Relaxed structures: Mg4Pd3In

The amount of Tl in Mg4Pd3In was varied, by putting it in place of one In atom in cells of 64 and 32 atoms. In each cell the atoms and the lattice relaxed.

Mg4Pd3In (P4/mmm), relaxed in HSE06:
{"group": "P4/mmm", "cell": {"a": 4.472, "c": 6.915}, "sites": [["In", "1d", 0.5, 0.5, 0.5], ["Mg", "4i", 0, 0.5, 0.228], ["Pd", "1a", 0, 0, 0], ["Pd", "1b", 0, 0, 0.5], ["Pd", "1c", 0.5, 0.5, 0]]}

Tl substituting for In in Mg4Pd3In (P4/mmm), 12.5% Tl, relaxed in r2SCAN:
{"group": "I4/mmm", "cell": {"a": 12.707, "c": 13.571}, "sites": [["In", "2b", 0, 0, 0.5], ["In", "4c", 0, 0.5, 0], ["In", "8h", 0.2492, 0.2492, 0.5], ["Mg", "16m", 0.1248, 0.1248, 0.3634], ["Mg", "16m", 0.1253, 0.1253, 0.1348], ["Mg", "32o", 0.1245, 0.3744, 0.3639], ["Pd", "4d", 0, 0.5, 0.25], ["Pd", "4e", 0, 0, 0.2503], ["Pd", "8f", 0.25, 0.25, 0.25], ["Pd", "8i", 0, 0.2565, 0], ["Pd", "8j", 0, 0.2492, 0.5], ["Pd", "16n", 0, 0.2497, 0.2487], ["Tl", "2a", 0, 0, 0]]}

Tl substituting for In in Mg4Pd3In (P4/mmm), 12.5% Tl, relaxed in PBEsol:
{"group": "I4/mmm", "cell": {"a": 12.452, "c": 13.987}, "sites": [["In", "2b", 0, 0, 0.5], ["In", "4c", 0, 0.5, 0], ["In", "8h", 0.2477, 0.2477, 0.5], ["Mg", "16m", 0.1243, 0.1243, 0.3621], ["Mg", "16m", 0.1258, 0.1258, 0.1339], ["Mg", "32o", 0.1242, 0.3741, 0.3636], ["Pd", "4d", 0, 0.5, 0.25], ["Pd", "4e", 0, 0, 0.2477], ["Pd", "8f", 0.25, 0.25, 0.25], ["Pd", "8i", 0, 0.2577, 0], ["Pd", "8j", 0, 0.2484, 0.5], ["Pd", "16n", 0, 0.2497, 0.248], ["Tl", "2a", 0, 0, 0]]}

Tl substituting for In in Mg4Pd3In (P4/mmm), 12.5% Tl, relaxed in HSE06:
{"group": "I4/mmm", "cell": {"a": 12.745, "c": 13.641}, "sites": [["In", "2b", 0, 0, 0.5], ["In", "4c", 0, 0.5, 0], ["In", "8h", 0.2489, 0.2489, 0.5], ["Mg", "16m", 0.1247, 0.1247, 0.3628], ["Mg", "16m", 0.1254, 0.1254, 0.1349], ["Mg", "32o", 0.1244, 0.3744, 0.3635], ["Pd", "4d", 0, 0.5, 0.25], ["Pd", "4e", 0, 0, 0.2498], ["Pd", "8f", 0.25, 0.25, 0.25], ["Pd", "8i", 0, 0.2573, 0], ["Pd", "8j", 0, 0.2489, 0.5], ["Pd", "16n", 0, 0.2497, 0.2486], ["Tl", "2a", 0, 0, 0]]}

Tl substituting for In in Mg4Pd3In (P4/mmm), 25% Tl, relaxed in r2SCAN:
{"group": "I4/mmm", "cell": {"a": 8.844, "c": 14.064}, "sites": [["In", "2a", 0, 0, 0], ["In", "4c", 0, 0.5, 0], ["Mg", "16n", 0, 0.2501, 0.3644], ["Mg", "16n", 0, 0.2501, 0.1369], ["Pd", "4d", 0, 0.5, 0.25], ["Pd", "4e", 0, 0, 0.2498], ["Pd", "8f", 0.25, 0.25, 0.25], ["Pd", "8h", 0.2425, 0.2425, 0], ["Tl", "2b", 0, 0, 0.5]]}

Tl substituting for In in Mg4Pd3In (P4/mmm), 25% Tl, relaxed in PBEsol:
{"group": "I4/mmm", "cell": {"a": 8.791, "c": 14.054}, "sites": [["In", "2a", 0, 0, 0], ["In", "4c", 0, 0.5, 0], ["Mg", "16n", 0, 0.25, 0.1367], ["Mg", "16n", 0, 0.2503, 0.3645], ["Pd", "4d", 0, 0.5, 0.25], ["Pd", "4e", 0, 0, 0.2501], ["Pd", "8f", 0.25, 0.25, 0.25], ["Pd", "8h", 0.2428, 0.2428, 0], ["Tl", "2b", 0, 0, 0.5]]}

Tl substituting for In in Mg4Pd3In (P4/mmm), 25% Tl, relaxed in HSE06:
{"group": "I4/mmm", "cell": {"a": 8.883, "c": 14.097}, "sites": [["In", "2a", 0, 0, 0], ["In", "4c", 0, 0.5, 0], ["Mg", "16n", 0, 0.2501, 0.364], ["Mg", "16n", 0, 0.2502, 0.1371], ["Pd", "4d", 0, 0.5, 0.25], ["Pd", "4e", 0, 0, 0.2498], ["Pd", "8f", 0.25, 0.25, 0.25], ["Pd", "8h", 0.2421, 0.2421, 0], ["Tl", "2b", 0, 0, 0.5]]}
